Relaxed structures: SnPtS2Se2

One point defect at a time was put into SnPtS2Se2: Se vacancy (site 2 of 4); Pt interstitial. The perfect cell has 24 atoms. Its lattice was held, and the atoms relaxed.

A neutral Se vacancy (site 2 of 4) in SnPtS2Se2 (Pm), 24-atom cell, relaxed in PBE+D3(BJ) (VASP):
23
Lattice="3.709 -6.4153 -0.001 3.709 6.4153 0.001 3.709 0.0054 10.8072" pbc="T T T"
Se 3.746 -2.125 1.231
Se 1.932 1.098 1.238
Se 5.579 1.097 1.271
Se 3.751 4.268 1.267
Se 3.959 -4.269 3.749
S 1.991 -0.827 3.905
S 5.544 -1.091 3.986
Sn 5.243 3.086 4.85
Sn 7.402 0.018 5.418
Sn 5.425 -3.141 5.652
Sn 3.685 -0.203 5.66
S 5.485 1.079 6.807
S 5.582 -5.342 6.937
Se 7.407 -2.134 7.027
Se 7.066 4.035 7.016
S 7.459 -4.269 9.602
S 5.581 -1.041 9.597
S 9.324 -1.033 9.6
S 7.455 2.145 9.583
Pt 5.6 -3.189 10.75
Pt 7.457 0.017 10.745
Pt 5.605 3.228 10.745
Pt 3.751 0.023 10.798

A neutral Pt interstitial in SnPtS2Se2 (Pm), 24-atom cell, relaxed in PBE+D3(BJ) (VASP):
25
Lattice="3.709 -6.4153 -0.001 3.709 6.4153 0.001 3.709 0.0054 10.8072" pbc="T T T"
Se 3.814 -2.093 1.125
Se 1.914 1.119 1.179
Se 5.594 1.118 1.166
Se 3.763 4.316 1.191
Pt 4.73 -2.519 3.419
Se 7.136 1.938 3.676
S 5.62 -0.517 3.873
Se 3.656 2.226 3.913
S 5.619 5.395 4.076
Sn 3.768 0.093 5.541
Sn 5.594 3.221 5.483
Sn 7.505 0.027 5.58
Sn 5.612 -3.17 5.757
S 5.597 -5.293 7.045
S 5.628 1.142 7.03
Se 3.666 -2.055 7.194
Se 7.486 -2.088 7.194
S 7.474 -4.242 9.522
S 5.597 -1.016 9.532
S 9.333 -0.997 9.53
S 7.491 2.193 9.517
Pt 5.612 -3.171 10.693
Pt 3.764 0.052 10.705
Pt 7.478 0.072 10.674
Pt 5.637 3.252 10.655
